MgPbCdO2ICl (Cm)

MgPbCdO2ICl was built from CaPbCdO2Cl2 (Cm) by replacing 50% of the Cl by I in an ordered pattern, then replacing Ca by Mg.

Method
The geometry is from r2SCAN (our DFT code, 500 eV cutoff) under symmetry constraints. Single-point runs followed with the hybrid HSE06 (our DFT code). Values from PBEsol (our DFT code) follow a separate relaxation.

Computing times, on virtual CPUs of a shared AMD EPYC server
Method | k-points | One run
r2SCAN (our DFT code) | 7×7×7 | 2.1 min on 1 CPU
PBEsol (our DFT code) | 7×7×7 | 1.8 min on 1 CPU
r2SCAN+rVV10 (our DFT code) | 7×7×7 | 70 s on 1 CPU
MS-B86bl (VASP) | 7×7×7 | not given
HSE06 (our DFT code) | 4×4×4 | 56 s on 2 CPUs
RS-DDH (our DFT code) | 4×4×4 | 53 s on 2 CPUs
One run is the wall time to compute the 7-atom cell from scratch, at fixed geometry with those k-points, plus any analysis of its bands, orbitals and charges, which differs between methods. One run of RS-DDH (our DFT code) leaves out the run for its permittivity.

Spin-orbit coupling is left out of the properties listed below, though the crystal holds I and Pb. The formation energy's elemental references include the I2 molecule.

Structure
data_MgPbCdO2ICl
_symmetry_space_group_name_H-M 'Cm'
_symmetry_Int_Tables_number 8
_cell_length_a 12.622
_cell_length_b 3.853
_cell_length_c 7.338
_cell_angle_alpha 90
_cell_angle_beta 120.9
_cell_angle_gamma 90
loop_
_atom_site_label
_atom_site_fract_x
_atom_site_fract_y
_atom_site_fract_z
O1 0.9864 0 0.2669
O2 0.6188 0 0.1712
I1 0.3727 0 0.6137
Cl1 0.2017 0 0.925
Mg1 0.0591 0 0.0791
Cd1 0.805 0 0.2208
Pb1 0.5983 0 0.462

Stability
At 0 K, r2SCAN finds no imaginary vibration at the zone centre.

Properties
Method | Band gap (eV) | Formation energy (eV/atom) | Volume per atom (Å³) | Mean static permittivity
r2SCAN | 3.23 | −1.567 | 21.87 | 14.1
HSE06 | 3.76 | n/a | n/a | n/a
PBEsol | 2.75 | −1.414 | 21.13 | 15.4

In r2SCAN the gap is indirect; the valence edge is mainly I p. MS-B86bl in the program VASP disagrees on the volume per atom, giving 24.76 Å³. The machine-learned potential MACE-MPA-0 disagrees on the volume per atom, giving 23.95 Å³. Local-orbital PBEsol in the program CP2K has no result, as its relaxation didn't settle in 14 steps.